Relaxed structures: LaTe3

One point defect at a time was put into a sheet of LaTe3: Te vacancy (6-fold site); La vacancy. The perfect cell has 32 atoms. Its lattice was held, and the atoms relaxed.

A sheet of LaTe3, relaxed in PBE (VASP):
32
Lattice="8.8608 0 0 0 8.8608 0 0 0 22.4328" pbc="T T F"
Te 3.323 0 6.43
Te 7.753 0 6.43
Te 1.108 2.215 6.43
Te 5.538 2.215 6.43
Te 3.323 4.43 6.43
Te 7.753 4.43 6.43
Te 1.108 6.646 6.43
Te 5.538 6.646 6.43
La 1.108 0 9.057
La 5.538 0 9.057
La 1.108 4.43 9.057
La 5.538 4.43 9.057
Te 3.323 2.215 9.992
Te 7.753 2.215 9.992
Te 3.323 6.646 9.992
Te 7.753 6.646 9.992
Te 1.108 0 12.441
Te 5.538 0 12.441
Te 1.108 4.43 12.441
Te 5.538 4.43 12.441
La 3.323 2.215 13.376
La 7.753 2.215 13.376
La 3.323 6.646 13.376
La 7.753 6.646 13.376
Te 3.323 0 16.003
Te 7.753 0 16.003
Te 1.108 2.215 16.003
Te 5.538 2.215 16.003
Te 3.323 4.43 16.003
Te 7.753 4.43 16.003
Te 1.108 6.646 16.003
Te 5.538 6.646 16.003

A neutral Te vacancy (6-fold site) in a sheet of LaTe3, 32-atom cell, relaxed in PBE (VASP):
31
Lattice="8.8608 0 0 0 8.8608 0 0 0 22.4328" pbc="T T F"
Te 7.753 0 6.45
Te 3.323 4.43 6.446
Te 7.753 4.43 6.382
Te 1.093 2.246 6.485
Te 5.553 2.246 6.485
Te 1.093 6.615 6.485
Te 5.553 6.615 6.485
La 1.037 0 9.07
La 5.608 0 9.07
La 1.116 4.43 9.05
La 5.529 4.43 9.05
Te 3.323 2.165 9.932
Te 3.323 6.695 9.932
Te 7.753 2.233 10.013
Te 7.753 6.628 10.013
Te 1.097 0 12.426
Te 5.549 0 12.426
Te 1.121 4.43 12.424
Te 5.524 4.43 12.424
La 3.323 2.211 13.357
La 7.753 2.221 13.379
La 3.323 6.65 13.357
La 7.753 6.64 13.379
Te 3.323 0 15.98
Te 7.753 0 15.996
Te 1.11 2.215 15.987
Te 5.536 2.215 15.987
Te 3.323 4.43 15.98
Te 7.753 4.43 15.999
Te 1.11 6.645 15.987
Te 5.536 6.645 15.987

A neutral La vacancy in a sheet of LaTe3, 32-atom cell, relaxed in PBE (VASP):
31
Lattice="8.8608 0 0 0 8.8608 0 0 0 22.4328" pbc="T T F"
Te 5.538 2.165 6.387
Te 3.273 4.43 6.387
Te 7.803 4.43 6.387
Te 5.538 6.696 6.387
Te 3.342 0 6.527
Te 7.734 0 6.527
Te 1.108 2.235 6.527
Te 1.108 6.626 6.527
La 5.538 0 9.103
La 1.108 4.43 9.103
La 5.538 4.43 9.069
Te 3.33 2.223 9.998
Te 7.746 2.223 9.998
Te 3.33 6.638 9.998
Te 7.746 6.638 9.998
Te 1.108 0 12.42
Te 5.538 0 12.446
Te 1.108 4.43 12.446
Te 5.538 4.43 12.433
La 3.313 2.205 13.34
La 7.763 2.205 13.34
La 3.313 6.656 13.34
La 7.763 6.656 13.34
Te 3.324 0 15.976
Te 7.752 0 15.976
Te 1.108 2.216 15.976
Te 5.538 2.214 15.973
Te 3.322 4.43 15.973
Te 7.754 4.43 15.973
Te 1.108 6.645 15.976
Te 5.538 6.647 15.973
